Computed properties of PdPb3P4 (I-42m)

This crystal was modelled from PdSi3P4 (I-42m) by replacing Si by Pb.

We optimised the atoms and lattice with plane-wave r2SCAN in VASP, keeping the symmetry. For comparison we relaxed it with PBEsol (GPAW), the machine-learned potential SevenNet-l3i5 and SG4 (VASP).

Computing times, on virtual CPUs of a shared Intel Xeon server
Method | k-points | One run
r2SCAN (VASP) | 10×10×10 | not given
r2SCAN (GPAW) | 10×10×10 | 8.7 min on 8 CPUs
PBEsol (GPAW) | 10×10×10 | 2.7 min on 8 CPUs
SG4 (VASP) | 10×10×10 | not given
SCAN (VASP) | 10×10×10 | not given
HSE06 (VASP) | 6×6×6 | not given
SevenNet-l3i5 | n/a | under 1 s on 1 CPU
One run is the wall time to compute the 8-atom cell from scratch, at fixed geometry with those k-points, plus any analysis of its bands, orbitals and charges, which differs between methods.

The formation energy's elemental references include orthorhombic P. SG4 is a GGA for solids, built on the semiclassical atom's expansion to fourth order. The density of states is a broadened average over interpolated bands, and can be 20% or more from the value at the Fermi level itself.

Tetragonal, I-42m (No. 121), with a = 5.970 Å, c = 11.978 Å
Pb 2b (0, 0, 1/2), 4d (0, 1/2, 1/4)
P 8i (0.225, 0.225, 0.1125)
Pd 2a (0, 0, 0)

At 0 K, SevenNet-l3i5 finds no imaginary vibration in a supercell of 64 atoms. In r2SCAN it is unstable against its elements.

Property | Method and value
Formation energy (eV/atom) | r2SCAN gives 0.077, PBEsol gives 0.123, SevenNet-l3i5 gives 0.088
Volume per atom (Å³) | r2SCAN gives 26.68, PBEsol gives 26.16, SevenNet-l3i5 gives 27.38, SG4 gives 26.01
Bulk modulus (GPa) | SevenNet-l3i5 gives 80
Density of states at E_F (states/eV per atom) | r2SCAN gives 0.23, PBEsol gives 0.25, SG4 gives 0.25

It has no band gap in r2SCAN, and the states at the Fermi level are mainly P p and Pd d.